TlNO3 (R3m)

This crystal was modelled from KNO3 (R3m) by replacing K by Tl.

We optimised the atoms and lattice with plane-wave PBEsol in Quantum ESPRESSO, keeping the symmetry. We then ran G0W0@PBEsol (VASP) on the result. For comparison we relaxed it with the machine-learned potential MACE-MPA-0 and rSCAN (GPAW).

Computing times, on virtual CPUs of a shared Intel Xeon server
Method | k-points | One run
PBEsol (Quantum ESPRESSO) | 7×7×7 | not given
rSCAN (GPAW) | 7×7×7 | 3.3 min on 2 CPUs
HSE06@PBE (GPAW) | 4×4×4 | 3 min on 2 CPUs
G0W0@PBEsol (VASP) | 3×3×3 | not given
MACE-MPA-0 | n/a | under 1 s on 1 CPU
One run is the wall time to compute the 5-atom cell from scratch, at fixed geometry with those k-points, plus any analysis of its bands, orbitals and charges, which differs between methods.

The G0W0@PBEsol k-mesh misses a band edge, which was reached by a step of 0.18 eV along the PBEsol bands. Spin-orbit coupling is left out of the properties listed below, though the crystal holds Tl.

Property | PBEsol | G0W0@PBEsol | MACE-MPA-0 | rSCAN
Band gap (eV) | 3.02 | 5.67 | n/a | 3.41
Formation energy (eV/atom) | −0.656 | n/a | −0.757 | −0.579
Volume per atom (Å³) | 17.03 | n/a | 19.02 | 16.35
Bulk modulus (GPa) | 17 | n/a | 20 | n/a
Harmonic-mean electron mass (m_e) | 1.623 | n/a | n/a | 1.464
Harmonic-mean hole mass (m_e) | n/a | n/a | n/a | 3.61

In PBEsol the gap is direct; the valence edge is mainly O p. LDA in the program VASP disagrees on the harmonic-mean hole mass, giving 1.32 m_e.

At 0 K, PBEsol finds no imaginary vibration at the zone centre.

data_TlNO3
_symmetry_space_group_name_H-M 'R3m'
_symmetry_Int_Tables_number 160
_cell_length_a 5.508
_cell_length_b 5.508
_cell_length_c 9.725
_cell_angle_alpha 90
_cell_angle_beta 90
_cell_angle_gamma 120
loop_
_atom_site_label
_atom_site_fract_x
_atom_site_fract_y
_atom_site_fract_z
N1 0 0 0.4356
O1 0.0689 0.5344 0.1011
Tl1 0 0 0.9953